Hexagonal V2GaGe from first principles

This crystal was modelled from V2GaC (P63/mmc) by replacing C by Ge.

We optimised the atoms and lattice with plane-wave r2SCAN in our DFT code, keeping the symmetry. For comparison we relaxed it with the hybrid HSE06 (our DFT code), PBEsol (our DFT code) and the machine-learned potential PET-OMAD-S.

Computing times, on virtual CPUs of a shared AMD EPYC server
Method | k-points | One run
r2SCAN (our DFT code) | 13×13×3 | 42 s on 1 CPU
r2SCAN (VASP) | 13×13×3 | not given
PBEsol (our DFT code) | 13×13×3 | 27 s on 1 CPU
v2-sregTM (VASP) | 13×13×3 | not given
r2SCAN+SOC (our DFT code) | 13×13×3 | 94 s on 1 CPU
HSE06 (our DFT code) | 11×11×3 | 50 s on 6 CPUs
PET-OMAD-S | n/a | under 1 s on 1 CPU
One run is the wall time to compute the 8-atom cell from scratch, at fixed geometry with those k-points, plus any analysis of its bands, orbitals and charges, which differs between methods.

HSE06 tends to make a metal's bands too wide and its moments too large, so a GGA is often nearer to measurement. The density of states is a broadened average over interpolated bands, and can be 20% or more from the value at the Fermi level itself.

Property | r2SCAN | HSE06 | PBEsol | PET-OMAD-S
Formation energy (eV/atom) | 0.077 | 0.052 | 0.067 | 0.077
Volume per atom (Å³) | 15.60 | 15.43 | 15.25 | 15.29
Bulk modulus (GPa) | n/a | n/a | 132 | 125
Density of states at E_F (states/eV per atom) | 0.84 | 0.59 | 0.87 | n/a
Shear modulus (GPa) | n/a | n/a | 41 | 66
Highest phonon at Γ (cm⁻¹) | n/a | 348 | 348 | 346

It has no band gap in r2SCAN, and the states at the Fermi level are mainly V d. It has none in HSE06 either.

At 0 K, PBEsol finds no imaginary vibration at the zone centre. In r2SCAN it is unstable against its elements.

{"space_group": "P63/mmc (No. 194)", "abc_angstrom": [3.378, 3.378, 12.631], "angles": [90, 90, 120], "sites": [["Ge", "2a", 0, 0, 0], ["V", "4f", 0.6667, 0.3333, 0.1145], ["Ga", "2c", 0.3333, 0.6667, 0.25]]}